Computed properties of Li2TaAsO6 (P4/m)

Li2TaAsO6 was built from Li2TaNbO6 (P4/m; itself made from LiTaO3 by substitution) by replacing Nb by As.

Method
VASP relaxed the cell in PBE, with PBE PAW potentials (Li_sv, O, As, Ta_pv), a 520 eV cutoff, Gaussian smearing of 0.02 eV. A copy was also relaxed with the machine-learned potential PET-OMat-S.

Computing times, on virtual CPUs of a shared server
Method | k-points | One run
PBE (VASP) | 5×5×7 | 2.1 min on 1 CPU
PET-OMat-S | n/a | under 1 s on 1 CPU
One run is the wall time to compute the 10-atom cell from scratch, at fixed geometry with those k-points, plus any analysis of its bands, orbitals and charges, which differs between methods.

A machine-learned potential finds that this structure, once disturbed, distorts and gains at least 90 meV per atom.

Structure
The crystal is tetragonal (P4/m). Its primitive cell in extended XYZ format, in Å:
10
Lattice="5.2142 0 0 0 5.2142 0 0 0 3.8674" pbc="T T T"
Li 2.607 0 1.934
Li 0 2.607 1.934
O 0 0 1.934
O 3.508 1.012 0
O 1.012 1.706 0
O 2.607 2.607 1.934
O 4.202 3.508 0
O 1.706 4.202 0
As 2.607 2.607 0
Ta 0 0 0

Li has 8 O at 2.36 to 2.61 Å; Ta has 6 O at 1.93 to 1.98 Å; As has 6 O at 1.83 to 1.93 Å.

Properties
Property | PBE | PET-OMat-S
Band gap (eV) | 0.65 | n/a
Formation energy (eV/atom) | −1.964 | n/a
Volume per atom (Å³) | 10.51 | 10.51
Bulk modulus (GPa) | n/a | 162
Harmonic-mean electron mass (m_e) | 0.331 | n/a

In PBE the gap is indirect; the valence edge is mainly O p; the conduction edge is mainly As s, Ta d and O p.

Stability
At 0 K, PET-OMat-S finds it unstable, with imaginary vibration at the zone centre (down to 221i cm⁻¹).